Relaxed structures: Hf3SiC

One point defect at a time was put into Hf3SiC: C vacancy; Si vacancy; O interstitial. The perfect cell has 30 atoms. Its lattice was held, and the atoms relaxed.

A neutral C vacancy in Hf3SiC (Cmcm), 30-atom cell, relaxed in r2SCAN:
{"group": "C2/m", "cell": {"a": 11.046, "b": 10.28, "c": 8.671, "beta": 90.0}, "sites": [["C", "2c", 0, 0, 0.5], ["C", "4g", 0, 0.3375, 0], ["C", "4h", 0, 0.3336, 0.5], ["Hf", "4i", 0.0545, 0, 0.2482], ["Hf", "4i", 0.1315, 0.5, 0.5516], ["Hf", "4i", 0.1344, 0.5, 0.9496], ["Hf", "8j", 0.0584, 0.336, 0.2496], ["Hf", "8j", 0.1327, 0.1674, 0.5485], ["Hf", "8j", 0.1338, 0.1759, 0.9527], ["Si", "4i", 0.2444, 0, 0.7556], ["Si", "8j", 0.2473, 0.1661, 0.2521]]}

A neutral C vacancy in Hf3SiC (Cmcm), 30-atom cell, relaxed in PBEsol:
{"group": "C2/m", "cell": {"a": 10.966, "b": 10.18, "c": 8.645, "beta": 90.0}, "sites": [["C", "2c", 0, 0, 0.5], ["C", "4g", 0, 0.3372, 0], ["C", "4h", 0, 0.3334, 0.5], ["Hf", "4i", 0.0532, 0, 0.2481], ["Hf", "4i", 0.1316, 0.5, 0.5509], ["Hf", "4i", 0.1344, 0.5, 0.9506], ["Hf", "8j", 0.057, 0.3357, 0.2498], ["Hf", "8j", 0.1327, 0.1672, 0.5481], ["Hf", "8j", 0.1337, 0.1752, 0.9535], ["Si", "4i", 0.2446, 0, 0.7551], ["Si", "8j", 0.248, 0.166, 0.2517]]}

A neutral Si vacancy in Hf3SiC (Cmcm), 30-atom cell, relaxed in r2SCAN:
{"group": "Amm2", "cell": {"a": 8.671, "b": 10.28, "c": 11.046}, "sites": [["C", "4c", 0.2531, 0, 0.3325], ["C", "8f", 0.25, 0.1672, 0.8354], ["Hf", "2a", 0, 0, 0.3852], ["Hf", "2b", 0.5, 0, 0.269], ["Hf", "4c", 0.1895, 0, 0.7069], ["Hf", "4c", 0.3017, 0, 0.9667], ["Hf", "4d", 0, 0.1671, 0.8948], ["Hf", "4e", 0.5, 0.162, 0.776], ["Hf", "8f", 0.1993, 0.1706, 0.2007], ["Hf", "8f", 0.3054, 0.1637, 0.463], ["Si", "2a", 0, 0, 0.0858], ["Si", "4d", 0, 0.1642, 0.5781], ["Si", "4e", 0.5, 0.1727, 0.0847]]}

A neutral Si vacancy in Hf3SiC (Cmcm), 30-atom cell, relaxed in PBEsol:
{"group": "Amm2", "cell": {"a": 8.645, "b": 10.18, "c": 10.966}, "sites": [["C", "4c", 0.2528, 0, 0.3319], ["C", "8f", 0.2502, 0.1674, 0.8355], ["Hf", "2a", 0, 0, 0.3846], ["Hf", "2b", 0.5, 0, 0.2698], ["Hf", "4c", 0.1905, 0, 0.7065], ["Hf", "4c", 0.3014, 0, 0.9667], ["Hf", "4d", 0, 0.1672, 0.8929], ["Hf", "4e", 0.5, 0.1621, 0.7768], ["Hf", "8f", 0.2001, 0.1702, 0.2009], ["Hf", "8f", 0.3055, 0.1632, 0.4636], ["Si", "2a", 0, 0, 0.086], ["Si", "4d", 0, 0.1648, 0.5788], ["Si", "4e", 0.5, 0.1722, 0.084]]}

A neutral O interstitial in Hf3SiC (Cmcm), 30-atom cell, relaxed in r2SCAN:
{"group": "Amm2", "cell": {"a": 8.671, "b": 10.28, "c": 11.046}, "sites": [["C", "4c", 0.2486, 0, 0.3333], ["C", "8f", 0.2528, 0.165, 0.8335], ["Hf", "2a", 0, 0, 0.3926], ["Hf", "2b", 0.5, 0, 0.2775], ["Hf", "4c", 0.2133, 0, 0.7009], ["Hf", "4c", 0.3094, 0, 0.9681], ["Hf", "4d", 0, 0.1634, 0.8849], ["Hf", "4e", 0.5, 0.1704, 0.7752], ["Hf", "8f", 0.1982, 0.1656, 0.2], ["Hf", "8f", 0.3012, 0.1669, 0.4645], ["O", "2a", 0, 0, 0.7719], ["Si", "2a", 0, 0, 0.081], ["Si", "2b", 0.5, 0, 0.5802], ["Si", "4d", 0, 0.1759, 0.5741], ["Si", "4e", 0.5, 0.1666, 0.0865]]}

A neutral O interstitial in Hf3SiC (Cmcm), 30-atom cell, relaxed in PBEsol:
{"group": "Amm2", "cell": {"a": 8.645, "b": 10.18, "c": 10.966}, "sites": [["C", "4c", 0.2486, 0, 0.3333], ["C", "8f", 0.2528, 0.1653, 0.8337], ["Hf", "2a", 0, 0, 0.3912], ["Hf", "2b", 0.5, 0, 0.2792], ["Hf", "4c", 0.2154, 0, 0.7008], ["Hf", "4c", 0.3081, 0, 0.968], ["Hf", "4d", 0, 0.1627, 0.8833], ["Hf", "4e", 0.5, 0.1705, 0.7766], ["Hf", "8f", 0.1992, 0.1657, 0.2003], ["Hf", "8f", 0.3001, 0.167, 0.4649], ["O", "2a", 0, 0, 0.7676], ["Si", "2a", 0, 0, 0.082], ["Si", "2b", 0.5, 0, 0.579], ["Si", "4d", 0, 0.1762, 0.5751], ["Si", "4e", 0.5, 0.1665, 0.0862]]}
